Relaxed structures: SnGe5

One point defect at a time was put into SnGe5: Ge vacancy (site 4 of 5); Ge interstitial; H interstitial. The perfect cell has 24 atoms. Its lattice was held, and the atoms relaxed.

SnGe5 (P21), relaxed in r2SCAN:
{"group": "P2_1", "cell": {"a": 6.039, "b": 6.117, "c": 7.336, "beta": 90.21}, "sites": [["Ge", "2a", 0.0816, 0.1264, 0.8547], ["Ge", "2a", 0.1247, 0.8265, 0.6178], ["Ge", "2a", 0.1607, 0.4138, 0.6211], ["Ge", "2a", 0.3251, 0.6016, 0.1352], ["Ge", "2a", 0.4283, 0.8587, 0.3831], ["Sn", "2a", 0.3784, 0.173, 0.1297]]}

SnGe5 (P21), relaxed in PBEsol:
{"group": "P2_1", "cell": {"a": 6.004, "b": 6.077, "c": 7.227, "beta": 90.32}, "sites": [["Ge", "2a", 0.0816, 0.1294, 0.867], ["Ge", "2a", 0.1217, 0.8255, 0.63], ["Ge", "2a", 0.1546, 0.4119, 0.6226], ["Ge", "2a", 0.3287, 0.6077, 0.1333], ["Ge", "2a", 0.4338, 0.8507, 0.3974], ["Sn", "2a", 0.383, 0.1748, 0.1451]]}

A neutral Ge vacancy (site 4 of 5) in SnGe5 (P21), 24-atom cell, relaxed in r2SCAN:
23
Lattice="-6.0394 6.1166 -0.0111 -6.0394 -6.1166 -0.0111 -6.0264 0 7.3251" pbc="T T T"
Ge -11.648 -0.648 0.879
Ge -7.976 -0.563 0.948
Sn -8.362 2.088 0.924
Sn -8.43 -4.203 0.975
Ge -2.082 -0.754 1.118
Ge -5.547 -0.746 1.054
Ge -4.938 -2.498 2.704
Ge -8.675 -2.172 2.698
Ge -11.268 1.087 2.699
Ge -5.332 1.158 2.744
Ge -11.221 -2.344 2.942
Ge -8.473 3.825 3.064
Ge -6.773 -2.024 4.345
Ge -13.152 1.069 4.343
Ge -9.557 -5.263 4.444
Ge -6.994 0.477 4.517
Ge -9.476 0.831 4.486
Ge -10.141 -3.678 6.271
Sn -15.637 -1.117 6.263
Ge -10.093 2.409 6.281
Ge -12.55 2.451 6.278
Sn -9.838 -1.053 6.365
Ge -12.327 -4.682 6.702

A neutral Ge vacancy (site 4 of 5) in SnGe5 (P21), 24-atom cell, relaxed in PBEsol:
23
Lattice="-6.0041 6.0769 -0.017 -6.0041 -6.0769 -0.017 -5.9838 0 7.2104" pbc="T T T"
Ge -11.528 -0.722 0.816
Ge -7.991 -0.606 0.901
Ge -5.533 -0.67 0.96
Sn -8.32 2.093 0.96
Sn -8.427 -4.17 1.081
Ge -2.05 -0.831 1.092
Ge -11.174 1.12 2.542
Ge -5.362 1.244 2.643
Ge -4.917 -2.388 2.656
Ge -8.663 -2.09 2.779
Ge -11.221 -2.195 3.024
Ge -8.414 3.844 3.183
Ge -9.425 -5.106 4.209
Ge -12.958 0.592 4.268
Ge -9.329 0.968 4.299
Ge -6.729 -2.037 4.36
Ge -6.889 0.452 4.49
Sn -15.584 -1.093 6.014
Ge -10.058 -3.643 6.146
Ge -12.526 2.265 6.116
Sn -9.764 -0.988 6.154
Ge -10.063 2.358 6.23
Ge -12.252 -4.642 6.68

A neutral Ge interstitial in SnGe5 (P21), 24-atom cell, relaxed in r2SCAN:
25
Lattice="-6.0394 6.1166 -0.0111 -6.0394 -6.1166 -0.0111 -6.0264 0 7.3251" pbc="T T T"
Ge -5.803 -1.824 0.664
Ge -5.274 0.621 0.672
Sn -8.409 -4.228 1.033
Ge -8.004 -0.697 1.036
Ge -11.6 -0.807 1.148
Ge -1.973 -0.716 1.06
Sn -8.257 1.948 1.053
Ge -5.066 -2.615 2.878
Ge -8.612 -2.237 2.861
Ge -11.327 1.018 2.868
Ge -8.626 3.888 2.892
Ge -11.08 -2.425 2.956
Ge -5.239 1.256 3.016
Ge -9.41 -5.365 4.54
Ge -9.454 0.752 4.521
Ge -12.843 -1.974 4.635
Ge -6.801 -1.959 4.567
Ge -12.998 0.504 4.636
Ge -6.967 0.53 4.632
Sn -9.545 -1.288 6.281
Ge -12.551 2.29 6.316
Ge -10.075 2.407 6.277
Ge -10.045 -3.892 6.381
Ge -12.527 -3.782 6.386
Sn -15.849 -1.081 6.445

A neutral Ge interstitial in SnGe5 (P21), 24-atom cell, relaxed in PBEsol:
25
Lattice="-6.0041 6.0769 -0.017 -6.0041 -6.0769 -0.017 -5.9838 0 7.2104" pbc="T T T"
Ge -5.792 -1.858 0.573
Ge -4.995 0.556 0.551
Sn -8.316 -4.175 1.048
Ge -11.61 -0.86 1.05
Ge -2.071 -0.76 0.986
Ge -7.903 -0.606 1.053
Sn -8.28 2.06 1.253
Ge -11.288 0.999 2.716
Ge -5.107 -2.602 2.838
Ge -11.068 -2.382 2.927
Ge -8.593 -2.173 2.857
Ge -5.226 1.265 2.878
Ge -8.739 4.209 3.102
Ge -9.273 -5.414 4.274
Ge -9.381 0.772 4.316
Ge -6.914 0.471 4.487
Ge -6.781 -2.005 4.6
Ge -12.826 0.545 4.63
Ge -12.757 -1.95 4.686
Sn -9.486 -1.387 5.982
Ge -9.948 2.415 6.115
Ge -9.947 -4.027 6.289
Ge -12.44 -3.903 6.259
Sn -15.702 -1.016 6.342
Ge -12.467 2.276 6.381

A neutral H interstitial in SnGe5 (P21), 24-atom cell, relaxed in r2SCAN:
25
Lattice="-6.0394 6.1166 -0.0111 -6.0394 -6.1166 -0.0111 -6.0264 0 7.3251" pbc="T T T"
H -9.719 2.046 0.263
Sn -8.364 -4.059 0.962
Ge -8.027 -0.594 0.975
Ge -1.962 -0.56 1.017
Ge -5.566 -0.765 1.058
Ge -11.589 -0.691 1.078
Sn -7.797 2.021 1.309
Ge -5.381 1.145 2.747
Ge -5.077 -2.493 2.777
Ge -11.101 -2.431 2.803
Ge -8.614 -2.138 2.822
Ge -11.339 1.122 2.822
Ge -8.66 4.046 2.848
Ge -9.497 -5.217 4.469
Ge -12.862 -1.891 4.539
Ge -6.77 -1.911 4.527
Ge -9.508 0.92 4.538
Ge -13.047 0.616 4.576
Ge -7.027 0.594 4.568
Ge -12.641 -3.733 6.24
Ge -10.203 -3.562 6.169
Ge -12.588 2.395 6.26
Ge -10.132 2.514 6.343
Sn -15.861 -0.973 6.365
Sn -9.771 -0.978 6.416

A neutral H interstitial in SnGe5 (P21), 24-atom cell, relaxed in PBEsol:
25
Lattice="-6.0041 6.0769 -0.017 -6.0041 -6.0769 -0.017 -5.9838 0 7.2104" pbc="T T T"
H -9.662 2.013 0.292
Ge -5.551 -0.769 0.938
Ge -8.02 -0.609 0.94
Ge -11.528 -0.72 0.962
Ge -1.976 -0.595 0.991
Sn -8.337 -4.042 1.062
Sn -7.853 2.016 1.378
Ge -5.303 1.114 2.637
Ge -5.102 -2.468 2.705
Ge -11.078 -2.431 2.73
Ge -11.292 1.113 2.678
Ge -8.604 -2.06 2.878
Ge -8.671 4.094 2.913
Ge -9.356 -5.142 4.28
Ge -9.405 0.978 4.345
Ge -12.767 -1.894 4.538
Ge -6.705 -1.896 4.536
Ge -12.891 0.605 4.526
Ge -6.926 0.603 4.501
Ge -10.109 -3.556 6.039
Sn -15.747 -0.975 6.138
Ge -12.555 -3.733 6.232
Sn -9.682 -0.956 6.202
Ge -12.501 2.365 6.248
Ge -10.031 2.463 6.256
